PuZn2 (P6/mmm)

This crystal was modelled from PuGa2 (P6/mmm) by replacing Ga by Zn.

PBEsol: plane-wave DFT (our DFT code), gave the structure
HSE06: hybrid DFT (our DFT code), relaxed for itself

Computing times, on virtual CPUs of a shared AMD EPYC server
Method | k-points | One run
PBEsol (our DFT code) | 10×10×12 | 34 s on 1 CPU
r2SCAN+SOC (VASP) | 10×10×12 | not given
r2SCAN (VASP) | 10×10×12 | not given
HISS (our DFT code) | 8×8×10 | 1.7 min on 16 CPUs
HSE06 (our DFT code) | 8×8×10 | 2.2 min on 8 CPUs
One run is the wall time to compute the 3-atom cell from scratch, at fixed geometry with those k-points, plus any analysis of its bands, orbitals and charges, which differs between methods.

In compounds of U, Np and Pu the orbital moment opposes the spin and is usually the larger, so a spin moment doesn't compare with a measured moment. Several 5f metals to which DFT gives moments, such as δ-Pu and UAl2, really have no magnetic order. Spin-orbit coupling is strong in a 5f shell, and a method leaves it out unless its name or settings say otherwise. Energies that count from Pu use its fcc form with parallel spins, and not the stable α phase. PBEsol: Without a Hubbard U, the 5f levels lie too near the Fermi level, and PBEsol's volumes for magnetic 5f compounds are typically 4 to 5% below the measured ones. HSE06: A partly filled 5f shell can settle in one of several states, which need not be the lowest, nor the same in every cell. HSE06 tends to make a metal's bands too wide and its moments too large, so a GGA is often nearer to measurement. Bulk PuZn2 was computed with parallel spins. At its relaxed geometry under PBEsol, the lower of two antiparallel starts ends about 30 meV per magnetic atom higher, and no other order was tried.

The crystal is hexagonal (P6/mmm). Its primitive cell in POSCAR format:
PuZn2
1.0
4.6485 0 0
-2.3243 4.0257 0
0 0 2.828
Zn Pu
2 1
Direct
0.3333 0.6667 0.5
0.6667 0.3333 0.5
0 0 0

At 0 K, PBEsol finds no imaginary vibration at the zone centre, though the machine-learned potential SevenNet-l3i5 finds it unstable, with imaginary vibration in a supercell of 48 atoms (down to 72i cm⁻¹).

Property | PBEsol | HSE06
Formation energy (eV/atom) | −0.315 | n/a
Spin moment per atom (μB) | 1.80 | 1.90
Volume per atom (Å³) | 17.64 | 19.58
Bulk modulus (GPa) | 82 | n/a

It has no band gap in PBEsol, and the states at the Fermi level are mainly Pu f. It has none in HISS or HSE06 either. rMS-RPBEl in the program VASP has no result, as its relaxation didn't settle in 14 steps.